Hf5Ir4Pd (P4/mmm)

Hf5Ir4Pd was modelled from Nb5Ir4Pd (P4/mmm) by replacing Nb by Hf.

VASP relaxed the cell in r2SCAN, with PBE PAW potentials (Pd, Hf_pv, Ir), a 500 eV cutoff, Gaussian smearing of 0.1 eV. A copy was also relaxed with PBEsol (VASP), the machine-learned potential PET-MAD-S 1.6 and optPBE-vdW (VASP).

Computing times, on virtual CPUs of a shared Intel Xeon server
Method | k-points | One run
r2SCAN (VASP) | 11×11×2 | 4.5 min on 4 CPUs
PBEsol (VASP) | 11×11×2 | 3.4 min on 2 CPUs
optPBE-vdW (VASP) | 11×11×2 | 3.2 min on 4 CPUs
PET-MAD-S 1.6 | n/a | under 1 s on 1 CPU
One run is the wall time to compute the 10-atom cell from scratch, at fixed geometry with those k-points, plus any analysis of its bands, orbitals and charges, which differs between methods.

A machine-learned potential finds that this structure, once disturbed, distorts and gains at least 21 meV per atom. optPBE-vdW is a nonlocal van der Waals functional whose exchange was fitted to molecular dimers. The density of states is a broadened average over interpolated bands, and can be 20% or more from the value at the Fermi level itself.

The crystal is tetragonal (P4/mmm). Its primitive cell in POSCAR format:
Hf5Ir4Pd
1.0
0 3.097 0
0 0 3.097
18.0766 0 0
Hf Pd Ir
5 1 4
Direct
0 0 0
0 0 0.1995
0 0 0.8005
0 0 0.3972
0 0 0.6028
0.5 0.5 0.5
0.5 0.5 0.1011
0.5 0.5 0.8989
0.5 0.5 0.2991
0.5 0.5 0.7009

Property | r2SCAN | PBEsol | PET-MAD-S 1.6 | optPBE-vdW
Formation energy (eV/atom) | −0.930 | −0.845 | −0.887 | −0.873
Volume per atom (Å³) | 17.34 | 17.02 | 17.40 | 17.79
Bulk modulus (GPa) | n/a | n/a | 181 | n/a
Density of states at E_F (states/eV per atom) | 0.70 | 0.75 | n/a | 0.83

It has no band gap in r2SCAN, and the states at the Fermi level are mainly Hf d and Ir d.

At 0 K, PET-MAD-S 1.6 finds no imaginary vibration in a supercell of 40 atoms.